Relaxed structures: LiCo2GaO4

Films of LiCo2GaO4 with (010) faces were cut to different thicknesses. Each has the bulk's composition, and bare surfaces. Indices refer to the conventional cell of the ordered crystal (C2/m). The in-plane lattice was held at the bulk's, and all atoms relaxed.

The (010) surface of LiCo2GaO4 (C2/m), 4.2 Å film, relaxed in PBEsol:
24
Lattice="10.7194 0.0013 0 -0.9069 4.9734 0 0 0 15.8262" pbc="T T F"
O 3.314 1.424 6.435
O 6.498 3.551 6.435
Li -0.453 2.487 6.599
Ga 4.906 2.487 6.598
O 8.863 0.838 6.684
O 0.95 4.137 6.684
Co 7.755 2.221 6.835
Co 2.057 2.753 6.835
Ga 0 0 7.913
Li 5.36 0.001 7.913
Co 2.705 0.288 7.913
O 5.945 1.537 7.913
O 0.697 1.686 7.913
O 9.115 3.289 7.913
O 3.868 3.438 7.913
Co 7.107 4.686 7.913
Co 7.755 2.221 8.991
Co 2.057 2.753 8.991
O 8.863 0.838 9.142
O 0.95 4.137 9.142
Li -0.453 2.487 9.227
Ga 4.906 2.487 9.228
O 3.314 1.424 9.391
O 6.498 3.551 9.391

The (010) surface of LiCo2GaO4 (C2/m), 5.7 Å film, relaxed in PBEsol:
32
Lattice="10.7194 0.0013 0 -0.9069 4.9734 0 0 0 17.2393" pbc="T T F"
Li -0.453 2.487 5.516
Ga 0 0 5.986
O 8.924 1.562 6.609
O 0.889 3.413 6.609
O 3.554 1.222 7.031
O 6.258 3.752 7.031
Co 2.127 2.281 7.218
Co 7.685 2.694 7.218
O 0.982 0.827 7.484
O 8.83 4.147 7.484
Co 8.179 0.207 7.768
Co 1.633 4.768 7.768
Ga 4.906 2.487 7.876
O 6.547 1.354 7.989
O 3.265 3.621 7.989
Li -0.453 2.487 8.105
Li 5.36 0.001 9.134
O 9.078 1.135 9.251
O 0.734 3.84 9.251
Ga 0 0 9.363
Co 7.446 2.282 9.471
Co 2.366 2.693 9.471
O 3.924 1.66 9.756
O 5.888 3.315 9.756
Co 2.779 0.207 10.022
Co 7.033 4.768 10.022
O 1.352 1.265 10.209
O 8.461 3.71 10.209
O 6.702 0.927 10.63
O 3.111 4.048 10.63
Ga 4.906 2.487 11.254
Li 5.36 0.001 11.723
